Relaxed structures: Ag2Na2OTe

Films of Ag2Na2OTe with (100) faces were cut to different thicknesses. Each has the bulk's composition, and bare surfaces. Indices refer to the conventional cell of the ordered crystal (Cmm2). The in-plane lattice was held at the bulk's, and all atoms relaxed.

Ag2Na2OTe (Cmm2), relaxed in PBE (VASP):
{"group": "Cmm2", "cell": {"a": 8.159, "b": 8.353, "c": 5.094}, "sites": [["Ag", "4d", 0.219, 0, 0.8222], ["Na", "4e", 0, 0.2588, 0.1245], ["O", "2a", 0, 0, 0.0268], ["Te", "2b", 0, 0.5, 0.5797]]}

The (100) surface of Ag2Na2OTe (Cmm2), 8.2 Å film, relaxed in PBE (VASP):
12
Lattice="5.0939 0 0 0 8.3532 0 0 0 20.6527" pbc="T T F"
Te 3.397 0 7.878
Na 0.848 2.078 8.036
Na 0.848 6.276 8.036
O 0.851 4.177 8.736
Ag 2.124 0 10.245
Ag 4.666 0 10.248
Ag 2.124 4.177 10.408
Ag 4.666 4.177 10.404
O 0.851 0 11.917
Na 0.848 2.099 12.616
Na 0.848 6.254 12.616
Te 3.397 4.177 12.775

The (100) surface of Ag2Na2OTe (Cmm2), 12.2 Å film, relaxed in PBE (VASP):
18
Lattice="5.0939 0 0 0 8.3532 0 0 0 24.7322" pbc="T T F"
Na 0.352 1.952 8.074
Na 0.352 6.401 8.074
Te 2.901 0 8.314
O 0.662 4.177 8.49
Ag 2.538 4.177 9.442
Ag 4.988 4.177 10.426
Ag 4.057 0 10.646
O 0.114 0 12.366
Na 1.583 1.611 12.366
Te 3.223 4.177 12.366
Na 1.583 6.742 12.366
Ag 4.057 0 14.086
Ag 4.988 4.177 14.306
Ag 2.538 4.177 15.29
O 0.662 4.177 16.243
Te 2.901 0 16.418
Na 0.352 1.952 16.658
Na 0.352 6.401 16.658

The (100) surface of Ag2Na2OTe (Cmm2), 16.3 Å film, relaxed in PBE (VASP):
24
Lattice="5.0939 0 0 0 8.3532 0 0 0 28.8117" pbc="T T F"
Na 0.046 2.014 8.227
Na 0.046 6.34 8.227
Te 2.603 0 8.509
O 0.422 4.177 8.723
Ag 2.247 4.177 9.753
Ag 4.129 0 10.621
Ag 4.705 4.177 10.672
Na 1.728 1.628 11.828
Na 1.728 6.725 11.828
O 0.355 0 12.196
Te 2.999 4.177 12.659
Ag 4.463 0 14.003
Ag 4.463 4.177 14.809
Te 2.999 0 16.153
O 0.355 4.177 16.616
Na 1.728 2.548 16.984
Na 1.728 5.805 16.984
Ag 4.705 0 18.139
Ag 4.129 4.177 18.19
Ag 2.247 0 19.059
O 0.422 0 20.088
Te 2.603 4.177 20.303
Na 0.046 2.163 20.585
Na 0.046 6.19 20.585
